Relaxed structures: Nb2W3

One point defect at a time was put into Nb2W3: W vacancy (14-fold site); W vacancy (8-fold site). The perfect cell has 35 atoms. Its lattice was held, and the atoms relaxed.

Nb2W3 (Fmmm), relaxed in r2SCAN:
{"group": "Fmmm", "cell": {"a": 3.209, "b": 4.53, "c": 22.828}, "sites": [["Nb", "8i", 0, 0, 0.1007], ["W", "4b", 0, 0, 0.5], ["W", "8i", 0, 0, 0.2979]]}

A neutral W vacancy (14-fold site) in Nb2W3 (Fmmm), 35-atom cell, relaxed in r2SCAN:
34
Lattice="-1.6043 6.7954 0 6.4173 4.5303 0 -3.2087 -2.2651 -11.4142" pbc="T T T"
W -3.209 0 -11.385
W -1.599 2.26 -11.41
W 1.599 2.27 -11.41
W -3.207 4.539 -11.405
W 1.603 6.787 -11.405
Nb -1.64 -0.003 -9.051
Nb -3.207 2.291 -9.099
Nb 0 2.265 -9.099
Nb -1.602 4.537 -9.104
Nb 1.64 4.533 -9.051
Nb -0.003 6.788 -9.104
Nb 1.603 9.035 -9.099
W -0.001 0.005 -6.794
W -1.609 2.241 -6.795
W 1.609 2.29 -6.795
W -3.214 4.544 -6.796
W 0.001 4.525 -6.794
W 1.61 6.781 -6.796
W 1.625 4.532 -4.665
W 4.792 4.529 -4.665
W 0 2.265 -4.622
W 3.206 2.283 -4.646
W -1.61 4.532 -4.624
W 0.006 6.793 -4.624
W 3.211 6.777 -4.646
Nb 1.604 2.274 -2.307
Nb -0.003 4.531 -2.299
Nb 3.209 4.53 -2.33
Nb -1.602 6.795 -2.299
Nb 1.606 6.795 -2.317
Nb 4.813 6.787 -2.307
Nb 3.207 9.061 -2.317
W 3.21 2.267 -0.004
W 3.208 6.793 -0.004

A neutral W vacancy (14-fold site) in Nb2W3 (Fmmm), 35-atom cell, relaxed in PBE:
34
Lattice="-1.611 6.8224 0 6.4438 4.5482 0 -3.2219 -2.2741 -11.4544" pbc="T T T"
W -1.606 2.269 -11.45
W 1.606 2.279 -11.45
W -3.222 0 -11.427
W -3.221 4.556 -11.447
W 1.61 6.814 -11.447
Nb -1.644 -0.002 -9.086
Nb -3.221 2.297 -9.134
Nb 0 2.274 -9.132
Nb -1.61 4.555 -9.137
Nb 1.644 4.55 -9.086
Nb -0.001 6.816 -9.137
Nb 1.61 9.074 -9.134
W 0 0.006 -6.822
W -1.618 2.252 -6.823
W 1.618 2.296 -6.823
W 0 4.542 -6.822
W -3.228 4.561 -6.825
W 1.617 6.809 -6.825
W 3.22 2.291 -4.654
W 1.633 4.549 -4.677
W 4.811 4.548 -4.677
W 3.224 6.805 -4.654
W 0 2.274 -4.634
W -1.618 4.551 -4.637
W 0.007 6.82 -4.637
Nb 1.611 2.282 -2.314
Nb -0.001 4.549 -2.309
Nb 3.222 4.548 -2.336
Nb -1.61 6.822 -2.309
Nb 1.613 6.822 -2.322
Nb 4.833 6.815 -2.314
Nb 3.22 9.097 -2.322
W 3.222 2.276 -0.002
W 3.222 6.82 -0.002

A neutral W vacancy (8-fold site) in Nb2W3 (Fmmm), 35-atom cell, relaxed in r2SCAN:
{"group": "C2/m", "cell": {"a": 7.855, "b": 22.828, "c": 6.982, "beta": 111.94}, "sites": [["Nb", "4g", 0, 0.1002, 0], ["Nb", "8j", 0.0723, 0.3996, 0.7116], ["Nb", "8j", 0.1423, 0.1003, 0.4289], ["Nb", "8j", 0.2098, 0.4021, 0.1398], ["W", "4g", 0, 0.299, 0], ["W", "4i", 0.07, 0, 0.7144], ["W", "4i", 0.1422, 0.5, 0.4264], ["W", "4i", 0.2158, 0, 0.141], ["W", "8j", 0.071, 0.2022, 0.7142], ["W", "8j", 0.143, 0.2983, 0.4279], ["W", "8j", 0.214, 0.2019, 0.142]]}

A neutral W vacancy (8-fold site) in Nb2W3 (Fmmm), 35-atom cell, relaxed in PBE:
{"group": "C2/m", "cell": {"a": 7.887, "b": 22.909, "c": 7.01, "beta": 111.93}, "sites": [["Nb", "4h", 0, 0.3998, 0.5], ["Nb", "8j", 0.0722, 0.1004, 0.2118], ["Nb", "8j", 0.1425, 0.3997, 0.929], ["Nb", "8j", 0.2101, 0.098, 0.6399], ["W", "4h", 0, 0.2009, 0.5], ["W", "4i", 0.0698, 0.5, 0.2146], ["W", "4i", 0.1422, 0, 0.9266], ["W", "4i", 0.2159, 0.5, 0.6415], ["W", "8j", 0.0711, 0.2981, 0.2143], ["W", "8j", 0.143, 0.2016, 0.9279], ["W", "8j", 0.214, 0.2983, 0.642]]}
